Relaxed structures: Ni3Fe

In Ni3Fe, one Ni atom in 24 was replaced by V, Ru or W. All runs used one cell of 32 atoms, in which the atoms and the lattice relaxed.

V substituting for Ni in Ni3Fe (Pm-3m), 1 in 24, spin-polarized, relaxed in PBEsol (doubtful):
{"group": "P4/mmm", "cell": {"a": 6.974, "c": 7.021}, "sites": [["Fe", "4j", 0.2509, 0.2509, 0], ["Fe", "4k", 0.2501, 0.2501, 0.5], ["Ni", "1b", 0, 0, 0.5], ["Ni", "1c", 0.5, 0.5, 0], ["Ni", "1d", 0.5, 0.5, 0.5], ["Ni", "2e", 0, 0.5, 0.5], ["Ni", "2f", 0, 0.5, 0], ["Ni", "8s", 0, 0.2519, 0.2512], ["Ni", "8t", 0.2499, 0.5, 0.2506], ["V", "1a", 0, 0, 0]]}

V substituting for Ni in Ni3Fe (Pm-3m), 1 in 24, spin-polarized, relaxed in r2SCAN (doubtful):
{"group": "P4/mmm", "cell": {"a": 7.03, "c": 7.078}, "sites": [["Fe", "4j", 0.2523, 0.2523, 0], ["Fe", "4k", 0.2502, 0.2502, 0.5], ["Ni", "1b", 0, 0, 0.5], ["Ni", "1c", 0.5, 0.5, 0], ["Ni", "1d", 0.5, 0.5, 0.5], ["Ni", "2e", 0, 0.5, 0.5], ["Ni", "2f", 0, 0.5, 0], ["Ni", "8s", 0, 0.2525, 0.2525], ["Ni", "8t", 0.2499, 0.5, 0.2509], ["V", "1a", 0, 0, 0]]}

Ru substituting for Ni in Ni3Fe (Pm-3m), 1 in 24, spin-polarized, relaxed in PBEsol:
{"group": "P4/mmm", "cell": {"a": 6.988, "c": 7.025}, "sites": [["Fe", "4j", 0.2528, 0.2528, 0], ["Fe", "4k", 0.2501, 0.2501, 0.5], ["Ni", "1b", 0, 0, 0.5], ["Ni", "1c", 0.5, 0.5, 0], ["Ni", "1d", 0.5, 0.5, 0.5], ["Ni", "2e", 0, 0.5, 0.5], ["Ni", "2f", 0, 0.5, 0], ["Ni", "8s", 0, 0.2529, 0.2529], ["Ni", "8t", 0.2503, 0.5, 0.2509], ["Ru", "1a", 0, 0, 0]]}

Ru substituting for Ni in Ni3Fe (Pm-3m), 1 in 24, spin-polarized, relaxed in r2SCAN:
{"group": "P4/mmm", "cell": {"a": 7.045, "c": 7.087}, "sites": [["Fe", "4j", 0.2528, 0.2528, 0], ["Fe", "4k", 0.2503, 0.2503, 0.5], ["Ni", "1b", 0, 0, 0.5], ["Ni", "1c", 0.5, 0.5, 0], ["Ni", "1d", 0.5, 0.5, 0.5], ["Ni", "2e", 0, 0.5, 0.5], ["Ni", "2f", 0, 0.5, 0], ["Ni", "8s", 0, 0.2533, 0.2544], ["Ni", "8t", 0.2502, 0.5, 0.2512], ["Ru", "1a", 0, 0, 0]]}

W substituting for Ni in Ni3Fe (Pm-3m), 1 in 24, spin-polarized, relaxed in PBEsol:
{"group": "P4/mmm", "cell": {"a": 6.995, "c": 7.041}, "sites": [["Fe", "4j", 0.2547, 0.2547, 0], ["Fe", "4k", 0.2503, 0.2503, 0.5], ["Ni", "1b", 0, 0, 0.5], ["Ni", "1c", 0.5, 0.5, 0], ["Ni", "1d", 0.5, 0.5, 0.5], ["Ni", "2e", 0, 0.5, 0.5], ["Ni", "2f", 0, 0.5, 0], ["Ni", "8s", 0, 0.2537, 0.2526], ["Ni", "8t", 0.2502, 0.5, 0.2516], ["W", "1a", 0, 0, 0]]}

W substituting for Ni in Ni3Fe (Pm-3m), 1 in 24, spin-polarized, relaxed in r2SCAN:
{"group": "P4/mmm", "cell": {"a": 7.047, "c": 7.095}, "sites": [["Fe", "4j", 0.2558, 0.2558, 0], ["Fe", "4k", 0.2504, 0.2504, 0.5], ["Ni", "1b", 0, 0, 0.5], ["Ni", "1c", 0.5, 0.5, 0], ["Ni", "1d", 0.5, 0.5, 0.5], ["Ni", "2e", 0, 0.5, 0.5], ["Ni", "2f", 0, 0.5, 0], ["Ni", "8s", 0, 0.2534, 0.253], ["Ni", "8t", 0.2502, 0.5, 0.2523], ["W", "1a", 0, 0, 0]]}
